Crystal record: ZrTiSe6 (P-1)

This crystal was derived from ZrTe3 (P21/m) by replacing 50% of the Zr by Ti in an ordered pattern, then replacing Te by Se.

The geometry is from r2SCAN+D3(BJ) (our DFT code, 500 eV cutoff) under symmetry constraints. Single-point runs followed with the hybrid HISS (our DFT code). Values from the hybrid HSE06+D3(BJ) (our DFT code) and rVV10 (our DFT code) follow a separate relaxation.

Computing times, on virtual CPUs of a shared AMD EPYC server
Method | k-points | One run
r2SCAN+D3(BJ) (our DFT code) | 5×5×3 | 97 s on 2 CPUs
r2SCAN+D3(BJ) (VASP) | 5×5×3 | not given
rVV10 (our DFT code) | 5×5×3 | 57 s on 2 CPUs
r2SCAN (our DFT code) | 5×5×3 | 54 s on 4 CPUs
HISS (our DFT code) | 3×3×2 | 94 s on 2 CPUs
HSE06+D3(BJ) (our DFT code) | 5×5×3 | 87 s on 8 CPUs
One run is the wall time to compute the 16-atom cell from scratch, at fixed geometry with those k-points, plus any analysis of its bands, orbitals and charges, which differs between methods.

HSE06+D3(BJ) (our DFT code): In tests on layered crystals, this functional made a layer's own lattice about 1% too small, and put the layers about 3% too close. HISS is a doubly range-separated hybrid on PBE, with exact exchange only at middle range. The density of states is a broadened average over interpolated bands, and can be 20% or more from the value at the Fermi level itself.

Triclinic, P-1 (No. 2), with a = 6.484 Å, b = 6.511 Å, c = 10.048 Å, α = 96.1°, β = 107.7°, γ = 111.4°
Ti 2i (0.155, 0.939, 0.3440)
Zr 2i (0.655, 0.439, 0.3436)
Se 2i (0.300, 0.259, 0.8260), 2i (0.180, 0.225, 0.1786), 2i (0.394, 0.008, 0.1678), 2i (0.082, 0.474, 0.8287), 2i (0.527, 0.259, 0.5521), 2i (0.038, 0.781, 0.5520)

Method | Band gap (eV) | Formation energy (eV/atom) | Volume per atom (Å³) | Density of states within 0.4 eV of E_F (states/eV per atom)
r2SCAN+D3(BJ) | 0.42 | −1.098 | 22.80 | n/a
HSE06+D3(BJ) | 0.49 | −1.114 | 21.29 | n/a
rVV10 | 0.00 | −0.897 | 23.65 | 0.16
HISS | 1.08 | n/a | n/a | n/a

In r2SCAN+D3(BJ) the gap is indirect; the valence edge is mainly Se p; the conduction edge is mainly Se p.